Relaxed structures: V3Rh2

Films of V3Rh2 were cut with (110) or (101) faces. Each has the bulk's composition, and bare surfaces. The in-plane lattice was held at the bulk's, and all atoms relaxed.

V3Rh2 (I4/mmm), relaxed in PBEsol:
{"group": "I4/mmm", "cell": {"a": 2.919, "c": 15.512}, "sites": [["Rh", "4e", 0, 0, 0.1867], ["V", "2a", 0, 0, 0], ["V", "4e", 0, 0, 0.4051]]}

The (110) surface of V3Rh2 (I4/mmm), 8.3 Å film, relaxed in r2SCAN:
20
Lattice="4.1619 0 0 -2.0809 7.788 0 0 0 19.1898" pbc="T T F"
V 2.081 0 6.454
V 0 1.533 6.476
V 2.081 6.255 6.476
Rh 2.081 2.859 6.589
Rh 0 4.929 6.589
V 0 0 8.475
V 2.081 1.474 8.523
V 0 6.314 8.523
Rh 0 2.865 8.604
Rh 2.081 4.923 8.604
Rh 2.081 2.865 10.586
Rh 0 4.923 10.586
V 2.081 0 10.714
V 0 1.474 10.667
V 2.081 6.314 10.667
Rh 0 2.859 12.601
Rh 2.081 4.929 12.601
V 0 0 12.736
V 2.081 1.533 12.714
V 0 6.255 12.714

The (110) surface of V3Rh2 (I4/mmm), 8.3 Å film, relaxed in PBEsol:
20
Lattice="4.1279 0 0 -2.064 7.7558 0 0 0 19.1898" pbc="T T F"
V 2.064 0 6.461
V 0 1.525 6.501
V 2.064 6.231 6.501
Rh 2.064 2.882 6.636
Rh 0 4.874 6.636
V 0 0 8.482
V 2.064 1.448 8.534
V 0 6.308 8.534
Rh 0 2.861 8.618
Rh 2.064 4.895 8.618
Rh 2.064 2.861 10.572
Rh 0 4.895 10.572
V 2.064 0 10.707
V 0 1.448 10.656
V 2.064 6.308 10.656
Rh 0 2.882 12.554
Rh 2.064 4.874 12.554
V 0 0 12.729
V 2.064 1.525 12.688
V 0 6.231 12.688

The (101) surface of V3Rh2 (I4/mmm), 8.6 Å film, relaxed in r2SCAN:
15
Lattice="2.9429 0 0 -1.4714 7.9258 0 0 0 21.0588" pbc="T T F"
V 1.471 1.265 6.94
Rh 1.471 4.766 7.013
V 1.471 7.047 7.388
Rh 0 2.753 8.178
V 0 5.457 8.904
V 1.471 0.508 9.105
Rh 1.471 4.005 10.325
V 1.471 6.844 10.529
Rh 0 1.757 10.734
V 0 5.255 11.954
V 1.471 0.305 12.155
Rh 1.471 3.01 12.881
V 1.471 6.641 13.67
Rh 0 0.996 14.046
V 0 4.498 14.119

The (101) surface of V3Rh2 (I4/mmm), 8.6 Å film, relaxed in PBEsol:
15
Lattice="2.9189 0 0 -1.4594 7.8919 0 0 0 21.0588" pbc="T T F"
V 1.459 1.219 6.949
Rh 1.459 4.703 7.033
V 1.459 7.018 7.402
Rh 0 2.726 8.213
V 0 5.414 8.897
V 1.459 0.46 9.128
Rh 1.459 3.978 10.329
V 1.459 6.815 10.529
Rh 0 1.76 10.729
V 0 5.278 11.931
V 1.459 0.323 12.162
Rh 1.459 3.012 12.846
V 1.459 6.611 13.656
Rh 0 1.035 14.026
V 0 4.519 14.11
